Computed properties of TiTaPd2Si2 (Amm2)

This crystal was built from TiTaNi2Si2 (Amm2; itself made from TiSi2 by substitution) by replacing Ni by Pd.

How was it computed?
Our DFT code relaxed the cell in r2SCAN, with our DFT code's soft PAW datasets, plane waves to 500 eV, Gaussian smearing of 0.1 eV. A copy was also relaxed with the hybrid HISS+SOC (our DFT code), PBEsol (our DFT code) and TM (VASP).

Computing times, on virtual CPUs of a shared AMD EPYC server
Method | k-points | One run
r2SCAN (our DFT code) | 9×11×9 | 2 min on 1 CPU
PBEsol (our DFT code) | 9×11×9 | 75 s on 1 CPU
r2SCAN+rVV10 (our DFT code) | 9×11×9 | 2 min on 2 CPUs
TM (VASP) | 9×11×9 | not given
HISS+SOC (our DFT code) | 7×9×7 | 3.1 min on 16 CPUs
One run is the wall time to compute the 6-atom cell from scratch, at fixed geometry with those k-points, plus any analysis of its bands, orbitals and charges, which differs between methods.

A machine-learned potential finds that this structure, once disturbed, distorts and gains at least 9 meV per atom. HISS+SOC tends to make a metal's bands too wide and its moments too large, so a GGA is often nearer to measurement. HISS is a doubly range-separated hybrid on PBE, with exact exchange only at middle range. TM is Tao and Mo's meta-GGA, which comes from an expansion of the density matrix. The density of states is a broadened average over interpolated bands, and can be 20% or more from the value at the Fermi level itself.

What does the calculation predict?
Formation energy (eV/atom): r2SCAN gives −0.357, PBEsol gives −0.442, TM gives −0.443
Volume per atom (Å³): r2SCAN gives 15.16, HISS+SOC gives 14.93, PBEsol gives 14.88, TM gives 14.92
Bulk modulus (GPa): PBEsol gives 170
Density of states at E_F (states/eV per atom): r2SCAN gives 0.68, HISS+SOC gives 0.41, PBEsol gives 0.70, TM gives 0.70
Shear modulus (GPa): PBEsol gives 38
Debye temperature from elasticity (K): PBEsol gives 276
Highest phonon at Γ (cm⁻¹): r2SCAN gives 321, PBEsol gives 336

It has no band gap in r2SCAN. It has none in HISS+SOC either. The machine-learned potential MACE-MPA-0 has no result, as it relaxes the crystal to another structure.

What is known of its stability?
At 0 K, r2SCAN finds no imaginary vibration at the zone centre.

Where are the atoms?
The crystal is orthorhombic (Amm2). Its primitive cell in POSCAR format:
TiTaPd2Si2
1.0
0 -4.0576 0
3.5989 0 0
0 2.0288 6.2291
Si Ti Pd Ta
2 1 2 1
Direct
0.4363 0.5 0.8725
0.251 0 0.5019
0.9069 0 0.8138
0.5722 0 0.1444
0.7435 0.5 0.4871
0.0901 0.5 0.1803